Trigonal Ca2Ni5Ga6Al6 from first principles

The starting structure is that of Eu2Mn5Al12 (R-3m), with Mn replaced by Ni, the Al on one of its sites replaced by Ga, and Eu replaced by Ca.

Method
VASP relaxed the atoms and the lattice in PBE, with PBE PAW potentials (Al, Ca_pv, Ni_pv, Ga_d), a 520 eV cutoff, Gaussian smearing of 0.1 eV and 4×4×4 k-points along the computed cell's own vectors. The spins are collinear and spin–orbit coupling is left out, so no moment has an orbital part. An atom's moment is the part within a sphere round it, so the atoms' moments needn't add up to the cell's.

Computing times, on virtual CPUs of a shared Intel Xeon server
Method | k-points | Work | Runs | Total CPU time
PBE (VASP) | 4×4×4 | 1 cell of 19 atoms, relaxed | 4 | 1.9 h
A total includes any relaxation, mostly from another method's geometry, and further runs for band edges, spin states, other properties or references, whose cells and meshes can differ.

The PBE formation energy is against the pure elements, each relaxed by the same method, and has no fitted corrections. In a test on known compounds, such values lay typically 0.05 eV per atom from measured enthalpies, and over 0.18 in one case of ten. It doesn't show whether the crystal is stable against other compounds.

Structure
The crystal is trigonal (R-3m). Its 19-atom cell in fractional coordinates:
a, b, c = 6.745, 6.745, 6.745 Å; α, β, γ = 82.57°, 82.57°, 82.57°
Al 0.3353 0.3353 0.8781
Al 0.3353 0.8781 0.3353
Al 0.8781 0.3353 0.3353
Al 0.6647 0.6647 0.1219
Al 0.6647 0.1219 0.6647
Al 0.1219 0.6647 0.6647
Ca 0.6513 0.6513 0.6513
Ca 0.3487 0.3487 0.3487
Ni 0 0 0.5
Ni 0 0.5 0
Ni 0.5 0 0
Ni 0.8922 0.8922 0.8922
Ni 0.1078 0.1078 0.1078
Ga 0.2838 0.7162 0
Ga 0.7162 0 0.2838
Ga 0 0.2838 0.7162
Ga 0.2838 0 0.7162
Ga 0 0.7162 0.2838
Ga 0.7162 0.2838 0

Spin moments in μB, in the same order of atoms:
PBE: 0.00 0.00 0.00 0.00 0.00 0.00 0.00 0.00 0.00 0.00 0.00 0.00 0.00 0.00 0.00 0.00 0.00 0.00 0.00

Results
Property | Method and value
Net spin moment of the 19-atom cell | PBE gives 0.00 μB
Formation energy | PBE gives −0.358 eV/atom
Volume | PBE gives 15.78 Å³ per atom

In PBE the state given has no atom with a moment of 0.1 μB or more, and no gap or one of under 0.1 eV. Its spins started with sizes of 1.5 μB on Ni. The crystal was first relaxed from a start with parallel spins, and two other patterns of signs were then tried at that geometry. Both ended with much the same moments as the first. An order that wasn't tried may lie lower. The relaxation kept the symmetry of the atoms and their starting spins. Any distortions of under 0.02 Å were then averaged out.